Relaxed structures: CsNiCl3

Films of CsNiCl3 with (11-20) faces were cut to different thicknesses. Each has the bulk's composition, and bare surfaces. The in-plane lattice was held at the bulk's, and all atoms relaxed.

The (11-20) surface of CsNiCl3 (P63/mmc), 7.1 Å film, spin-polarized, relaxed in PBEsol:
20
Lattice="5.8486 0 0 0 12.2968 0 0 0 19.7808" pbc="T T F"
Cl 1.462 5.25 6.679
Cl 4.386 7.047 6.679
Cs 1.462 2.291 8.248
Cl 4.386 4.26 8.223
Ni 0 6.148 8.221
Ni 2.924 6.148 8.221
Cl 1.462 8.037 8.223
Cs 4.386 10.006 8.248
Cl 4.386 0.895 9.831
Cl 1.462 11.402 9.831
Cl 1.462 5.254 9.95
Cl 4.386 7.043 9.95
Cs 4.386 3.857 11.533
Cs 1.462 8.44 11.533
Ni 0 0 11.559
Ni 2.924 0 11.559
Cl 1.462 1.889 11.558
Cl 4.386 10.408 11.558
Cl 4.386 0.898 13.102
Cl 1.462 11.399 13.102

The (11-20) surface of CsNiCl3 (P63/mmc), 10.6 Å film, spin-polarized, relaxed in PBEsol:
30
Lattice="5.8486 0 0 0 12.2968 0 0 0 23.3307" pbc="T T F"
Cl 1.462 5.249 6.564
Cl 4.386 7.048 6.564
Ni 0 6.148 8.111
Ni 2.924 6.148 8.111
Cl 4.386 4.243 8.156
Cl 1.462 8.054 8.156
Cs 1.462 2.353 8.257
Cs 4.386 9.944 8.257
Cl 1.462 5.247 9.805
Cl 4.386 7.05 9.805
Cl 4.386 0.911 10.029
Cl 1.462 11.386 10.029
Ni 0 0 11.665
Ni 2.924 0 11.665
Cl 1.462 1.861 11.665
Cs 4.386 4.16 11.665
Cs 1.462 8.137 11.665
Cl 4.386 10.436 11.665
Cl 4.386 0.911 13.302
Cl 1.462 11.386 13.302
Cl 1.462 5.247 13.526
Cl 4.386 7.05 13.526
Cs 1.462 2.353 15.074
Cs 4.386 9.944 15.074
Cl 4.386 4.243 15.175
Ni 0 6.148 15.219
Ni 2.924 6.148 15.219
Cl 1.462 8.054 15.175
Cl 1.462 5.249 16.766
Cl 4.386 7.048 16.766

The (11-20) surface of CsNiCl3 (P63/mmc), 14.2 Å film, spin-polarized, relaxed in PBEsol:
40
Lattice="5.8486 0 0 0 12.2968 0 0 0 26.8805" pbc="T T F"
Cl 1.462 5.256 6.61
Cl 4.386 7.041 6.61
Cs 1.462 2.341 8.241
Cl 4.386 4.251 8.204
Ni 0 6.148 8.16
Ni 2.924 6.148 8.16
Cl 1.462 8.045 8.204
Cs 4.386 9.955 8.241
Cl 4.386 0.91 9.922
Cl 1.462 5.238 9.859
Cl 4.386 7.058 9.859
Cl 1.462 11.387 9.922
Ni 0 0 11.57
Ni 2.924 0 11.57
Cl 1.462 1.864 11.604
Cl 4.386 10.433 11.604
Cs 4.386 4.133 11.679
Cs 1.462 8.164 11.679
Cl 4.386 0.933 13.172
Cl 1.462 11.364 13.172
Cl 1.462 5.215 13.709
Cl 4.386 7.081 13.709
Cs 1.462 2.015 15.201
Cs 4.386 10.281 15.201
Cl 4.386 4.284 15.276
Ni 0 6.148 15.31
Ni 2.924 6.148 15.31
Cl 1.462 8.013 15.276
Cl 4.386 0.91 17.021
Cl 1.462 5.239 16.958
Cl 4.386 7.058 16.958
Cl 1.462 11.387 17.021
Cs 4.386 3.807 18.639
Cs 1.462 8.49 18.639
Ni 0 0 18.72
Ni 2.924 0 18.72
Cl 1.462 1.897 18.676
Cl 4.386 10.4 18.676
Cl 4.386 0.893 20.271
Cl 1.462 11.404 20.271
